Crystal record: Sb2SeSI2 (Pmc21)

This crystal was built from SbSeI (Pnma) by replacing 50% of the Se by S in an ordered pattern.

Method
The geometry is from PBE+D3(BJ) (VASP, 370 eV cutoff) under symmetry constraints. Single-point runs followed with the hybrid HSE06@PBE (GPAW). Values from the machine-learned potential SevenNet-0+D3(BJ) follow a separate relaxation.

Computing times, on virtual CPUs of a shared server
Method | k-points | One run
PBE+D3(BJ) (VASP) | 3×6×3 | not given
TPSS (VASP) | 3×6×3 | not given
HSE06@PBE (GPAW) | 2×4×2 | 5.5 min on 4 CPUs
SevenNet-0+D3(BJ) | n/a | under 1 s on 1 CPU
One run is the wall time to compute the 12-atom cell from scratch, at fixed geometry with those k-points, plus any analysis of its bands, orbitals and charges, which differs between methods.

Spin-orbit coupling is left out of the properties listed below, though the crystal holds I. The formation energy's elemental references include the I2 molecule and the S8 molecule.

Structure
The crystal is orthorhombic (Pmc21). Its primitive cell in POSCAR format:
Sb2SeSI2
1.0
8.5494 0 0
0 4.082 0
0 0 10.2514
S Se Sb I
2 2 4 4
Direct
0.8431 0.75 0.0485
0.3431 0.75 0.4515
0.1689 0.25 0.9496
0.6689 0.25 0.5504
0.6214 0.75 0.369
0.1214 0.75 0.131
0.3729 0.25 0.6213
0.8729 0.25 0.8787
0.0094 0.75 0.675
0.9843 0.25 0.3321
0.5094 0.75 0.825
0.4843 0.25 0.1679

Properties
Method | Band gap (eV) | Formation energy (eV/atom) | Volume per atom (Å³) | Bulk modulus (GPa)
PBE+D3(BJ) | 1.30 | −0.505 | 29.81 | n/a
HSE06@PBE | 1.94 | n/a | n/a | n/a
SevenNet-0+D3(BJ) | n/a | −0.526 | 30.10 | 20

In PBE+D3(BJ) the gap is indirect; the valence edge is mainly I p and Se p; the conduction edge is mainly Sb p.

Stability
At 0 K, SevenNet-0+D3(BJ) finds no imaginary vibration in a supercell of 24 atoms. Its PBE+D3(BJ) energy of mixing from SbSeI and SbSI in the Pnma structure is +4 meV/atom.